Na3Pb2 (Cmmm)

The starting structure is that of Na (Im-3m), with 2/5 of the Na replaced by Pb in one ordered arrangement.

VASP relaxed the cell in LDA, with PBE PAW potentials (Na_pv, Pb_d), a 450 eV cutoff, Gaussian smearing of 0.1 eV. A copy was also relaxed with the machine-learned potential PET-MAD-S 1.6.

Computing times, on virtual CPUs of a shared server
Method | k-points | One run
LDA (VASP) | 8×8×12 | 2.8 min on 2 CPUs
PET-MAD-S 1.6 | n/a | under 1 s on 1 CPU
One run is the wall time to compute the 5-atom cell from scratch, at fixed geometry with those k-points, plus any analysis of its bands, orbitals and charges, which differs between methods.

The density of states is a broadened average over interpolated bands, and can be 20% or more from the value at the Fermi level itself.

The crystal is orthorhombic (Cmmm). Its primitive cell in extended XYZ format, in Å:
5
Lattice="3.5385 2.6501 -7.5984 3.5385 -2.6501 -7.5984 -3.5473 0 0.0041" pbc="T T T"
Na 0 0 0
Na 3.536 0 -9.689
Na -0.006 0 -5.504
Pb 5.307 0 -12.401
Pb -1.777 0 -2.792

At 0 K, LDA finds no imaginary vibration at the zone centre, though PET-MAD-S 1.6 finds almost no stiffness against one strain.

Formation energy (eV/atom): LDA gives −0.152, PET-MAD-S 1.6 gives −0.186
Volume per atom (Å³): LDA gives 28.56, PET-MAD-S 1.6 gives 30.83
Bulk modulus (GPa): LDA gives 19
Density of states at E_F (states/eV per atom): LDA gives 0.30
Shear modulus (GPa): LDA gives 8
Highest phonon at Γ (cm⁻¹): LDA gives 165, PET-MAD-S 1.6 gives 159

It has no band gap in LDA. With 10×10×15 k-points in place of 8×8×12, LDA gives a density of states at E_F of 0.33 states/eV per atom.